Relaxed structures: SnSb

The crystal structure of SnSb was changed from P-6m2 to Cmcm, zinc blende or NiAs type. The composition was held, and the atoms and the lattice relaxed within each structure's symmetry.

SnSb (P4/mmm), relaxed in PBE (VASP):
{"group": "P4/mmm", "cell": {"a": 4.387, "c": 9.263}, "sites": [["Sb", "1d", 0.5, 0.5, 0.5], ["Sb", "2g", 0, 0, 0.1653], ["Sn", "1b", 0, 0, 0.5], ["Sn", "2h", 0.5, 0.5, 0.1658]]}

SnSb (F-43m), unstable to distortion according to a learned potential, relaxed in PBE (VASP):
{"group": "F-43m", "cell": {"a": 6.912}, "sites": [["Sb", "4c", 0.25, 0.25, 0.25], ["Sn", "4a", 0, 0, 0]]}

SnSb (P63/mmc), relaxed in PBE (VASP):
{"group": "P6_3/mmc", "cell": {"a": 4.295, "c": 7.527}, "sites": [["Sb", "2c", "1/3", "2/3", 0.25], ["Sn", "2a", 0, 0, 0]]}
